Relaxed structures: CaZnSi

One point defect at a time was put into CaZnSi: Si vacancy; Zn-on-Ca antisite; Zn vacancy. The perfect cell has 24 atoms. Its lattice was held, and the atoms relaxed.

CaZnSi (P63/mmc), relaxed in LDA (SIESTA):
{"group": "P6_3/mmc", "cell": {"a": 4.166, "c": 7.797}, "sites": [["Ca", "2a", 0, 0, 0], ["Si", "2d", "1/3", "2/3", 0.75], ["Zn", "2c", "1/3", "2/3", 0.25]]}

A neutral Si vacancy in CaZnSi (P63/mmc), 24-atom cell, relaxed in r2SCAN (our DFT code):
{"group": "P-6m2", "cell": {"a": 8.39, "c": 8.284}, "sites": [["Ca", "2i", "2/3", "1/3", 0.2553], ["Ca", "6n", 0.1656, 0.3311, 0.2494], ["Si", "1b", 0, 0, 0.5], ["Si", "3j", 0.331, 0.1655, 0], ["Si", "3k", 0.0021, 0.501, 0.5], ["Zn", "1a", 0, 0, 0], ["Zn", "1d", "1/3", "2/3", 0.5], ["Zn", "3j", 0.5027, 0.0055, 0], ["Zn", "3k", 0.3326, 0.1663, 0.5]]}

A neutral Si vacancy in CaZnSi (P63/mmc), 24-atom cell, relaxed in PBEsol (our DFT code):
{"group": "P-6m2", "cell": {"a": 8.359, "c": 8.081}, "sites": [["Ca", "2g", 0, 0, 0.254], ["Ca", "6n", 0.0025, 0.5012, 0.2495], ["Si", "1d", "1/3", "2/3", 0.5], ["Si", "3j", 0.1676, 0.3351, 0], ["Si", "3k", 0.3357, 0.1678, 0.5], ["Zn", "1c", "1/3", "2/3", 0], ["Zn", "1f", "2/3", "1/3", 0.5], ["Zn", "3j", 0.3326, 0.1663, 0], ["Zn", "3k", 0.167, 0.3339, 0.5]]}

A neutral Si vacancy in CaZnSi (P63/mmc), 24-atom cell, relaxed in LDA (SIESTA):
{"group": "P-6m2", "cell": {"a": 8.333, "c": 7.797}, "sites": [["Ca", "2h", "1/3", "2/3", 0.2468], ["Ca", "6n", 0.3354, 0.1677, 0.2511], ["Si", "1e", "2/3", "1/3", 0], ["Si", "3j", 0.1653, 0.3306, 0], ["Si", "3k", 0.5002, 0.0005, 0.5], ["Zn", "1a", 0, 0, 0], ["Zn", "1f", "2/3", "1/3", 0.5], ["Zn", "3j", 0.5004, 0.0008, 0], ["Zn", "3k", 0.164, 0.3279, 0.5]]}

A neutral Zn-on-Ca antisite in CaZnSi (P63/mmc), 24-atom cell, relaxed in r2SCAN (our DFT code):
24
Lattice="0 0 8.2838 8.3901 0 0 -4.195 7.266 0" pbc="T T T"
Ca 2.089 3.641 0.007
Ca 6.272 3.641 0.007
Ca -0.014 7.196 0.03
Zn -0.014 1.109 0.166
Si 2.007 1.179 2
Si 6.354 1.179 2
Zn 4.181 2.359 2.033
Si -0.014 4.868 2.052
Zn -2.184 6.025 2.056
Zn 2.156 6.025 2.056
Si 4.181 4.748 2.16
Zn -0.014 2.5 2.266
Ca -0.014 7.205 4.145
Ca 2.142 3.587 4.188
Ca 6.22 3.587 4.188
Ca 4.181 7.196 4.182
Si -2.088 5.985 6.148
Si 2.06 5.985 6.148
Zn -0.014 4.787 6.204
Zn 2.085 1.11 6.312
Zn 6.276 1.11 6.312
Si -0.014 2.331 6.254
Si 4.181 2.371 6.318
Zn 4.181 4.855 6.309

A neutral Zn-on-Ca antisite in CaZnSi (P63/mmc), 24-atom cell, relaxed in PBEsol (our DFT code):
24
Lattice="0 0 8.0814 8.3586 0 0 -4.1793 7.2387 0" pbc="T T T"
Ca -2.081 3.616 0.01
Ca 2.052 3.616 0.01
Ca -0.014 7.156 0.029
Zn -0.014 1.065 0.136
Si 1.998 1.171 1.942
Si 6.331 1.171 1.942
Zn 4.165 2.347 1.961
Si -0.014 4.842 2.005
Zn -2.171 6.001 2.013
Zn 2.142 6.001 2.013
Si 4.165 4.735 2.066
Zn -0.014 2.48 2.253
Ca -0.014 7.2 4.041
Ca 2.152 3.574 4.089
Ca 6.178 3.574 4.088
Ca 4.165 7.165 4.079
Si -0.014 2.341 6.037
Zn -0.014 4.778 6.037
Si -2.083 5.972 5.998
Si 2.055 5.972 5.998
Zn 2.069 1.114 6.18
Zn 6.261 1.114 6.181
Si 4.165 2.367 6.187
Zn 4.165 4.847 6.208

A neutral Zn-on-Ca antisite in CaZnSi (P63/mmc), 24-atom cell, relaxed in LDA (SIESTA):
24
Lattice="0 0 7.7966 8.3329 0 0 -4.1665 7.2165 0" pbc="T T T"
Ca -1.962 3.58 0.008
Ca 1.933 3.58 0.008
Ca -0.014 7.072 0.008
Zn -0.014 1.028 0.112
Si 4.152 4.795 1.595
Si 1.995 1.153 1.832
Si 6.309 1.153 1.832
Zn 4.152 2.362 1.771
Si -0.014 4.801 1.962
Zn -2.139 5.968 2.039
Zn 2.111 5.968 2.039
Zn -0.014 2.442 2.323
Ca 4.152 0.024 3.903
Ca 2.244 3.56 3.943
Ca 6.061 3.56 3.943
Ca 4.152 7.114 3.933
Si -0.014 2.344 5.68
Si -2.094 5.949 5.71
Si 2.065 5.949 5.71
Zn -0.014 4.767 5.758
Zn 2.048 1.104 6.039
Zn 6.257 1.104 6.039
Si 4.152 2.392 6.007
Zn 4.152 4.945 6.435

A neutral Zn vacancy in CaZnSi (P63/mmc), 24-atom cell, relaxed in r2SCAN (our DFT code):
{"group": "P-6m2", "cell": {"a": 8.39, "c": 8.284}, "sites": [["Ca", "2i", "2/3", "1/3", 0.2472], ["Ca", "6n", 0.1704, 0.3407, 0.2538], ["Si", "1b", 0, 0, 0.5], ["Si", "1c", "1/3", "2/3", 0], ["Si", "3j", 0.3319, 0.1659, 0], ["Si", "3k", 0.5015, 0.003, 0.5], ["Zn", "1a", 0, 0, 0], ["Zn", "3j", 0.5002, 0.0004, 0], ["Zn", "3k", 0.3345, 0.1673, 0.5]]}

A neutral Zn vacancy in CaZnSi (P63/mmc), 24-atom cell, relaxed in PBEsol (our DFT code):
{"group": "P-6m2", "cell": {"a": 8.359, "c": 8.081}, "sites": [["Ca", "2h", "1/3", "2/3", 0.2479], ["Ca", "6n", 0.3259, 0.1629, 0.2538], ["Si", "1a", 0, 0, 0], ["Si", "1f", "2/3", "1/3", 0.5], ["Si", "3j", 0.5008, 0.0015, 0], ["Si", "3k", 0.1667, 0.3334, 0.5], ["Zn", "1e", "2/3", "1/3", 0], ["Zn", "3j", 0.1667, 0.3335, 0], ["Zn", "3k", 0.0016, 0.5008, 0.5]]}

A neutral Zn vacancy in CaZnSi (P63/mmc), 24-atom cell, relaxed in LDA (SIESTA):
{"group": "P-6m2", "cell": {"a": 8.333, "c": 7.797}, "sites": [["Ca", "2g", 0, 0, 0.2491], ["Ca", "6n", 0.5039, 0.0078, 0.2457], ["Si", "1c", "1/3", "2/3", 0], ["Si", "1f", "2/3", "1/3", 0.5], ["Si", "3j", 0.3385, 0.1693, 0], ["Si", "3k", 0.1672, 0.3345, 0.5], ["Zn", "1d", "1/3", "2/3", 0.5], ["Zn", "3j", 0.165, 0.33, 0], ["Zn", "3k", 0.3336, 0.1668, 0.5]]}
